Crystal record: MgGaF5 (C2/c)

MgGaF5 was derived from MgInF5 (C2/c) by replacing In by Ga.

The geometry is from r2SCAN (VASP, 520 eV cutoff) under symmetry constraints. Single-point runs followed with RPA@r2SCAN (VASP). Values from the hybrid HSE06 (VASP) and PBEsol (VASP) follow a separate relaxation.

Computing times, on virtual CPUs of a shared Intel Xeon server
Method | k-points | One run
r2SCAN (VASP) | 6×6×4 | not given
r2SCAN (GPAW) | 6×6×4 | 6.5 min on 8 CPUs
PBEsol (VASP) | 6×6×4 | not given
HLE17 (VASP) | 6×6×4 | not given
HSE06 (VASP) | 3×3×2 | not given
Hartree-Fock (VASP) | 3×3×2 | not given
RPA@r2SCAN (VASP) | n/a | not given
One run is the wall time to compute the 14-atom cell from scratch, at fixed geometry with those k-points, plus any analysis of its bands, orbitals and charges, which differs between methods. Semilocal runs correct the energies, forces and stresses of HSE06 (VASP) for a coarse k-mesh, and a single run's time leaves them out. The RPA's time for a cell covers about twenty starts of its program, on the primitive cell and several k-meshes, which count as one run.

A machine-learned potential finds that this structure, once disturbed, distorts and gains at least 17 meV per atom. The RPA's numerical error is about 5 meV per atom in a crystal with a clear gap and 15 in one without, or at times three times that, so it doesn't resolve smaller differences. The HSE06 k-mesh is coarse, which can put its gap about 0.05 eV off.

Monoclinic, C2/c (No. 15), with a = 8.344 Å, b = 6.006 Å, c = 7.280 Å, β = 116.2°
F 4e (0, 0.141, 1/4), 8f (0.477, 0.187, 0.055), 8f (0.257, 0.048, 0.645)
Mg 4a (0, 0, 0)
Ga 4e (0, 0.467, 1/4)

Mg has 6 F at 1.95 to 2.01 Å; Ga has 5 F at 1.83 to 1.96 Å.

Property | r2SCAN | HSE06 | PBEsol | RPA@r2SCAN
Band gap (eV) | 6.27 | 7.77 | 5.24 | n/a
Formation energy (eV/atom) | −3.255 | −3.121 | −2.981 | −3.177
Volume per atom (Å³) | 11.69 | 12.00 | 11.86 | n/a
Harmonic-mean electron mass (m_e) | 0.574 | n/a | 0.555 | n/a
Harmonic-mean hole mass (m_e) | 3.47 | n/a | 3.50 | n/a

In r2SCAN the gap is direct; the valence edge is mainly F p; the conduction edge is mainly Ga s and F s. Hartree-Fock typically makes a semiconductor's gap 5.9 eV too wide. Hartree-Fock in the program VASP disagrees on the band gap, giving 18.49 eV.

At 0 K, the machine-learned potential MACE-MPA-0 finds it unstable against strain.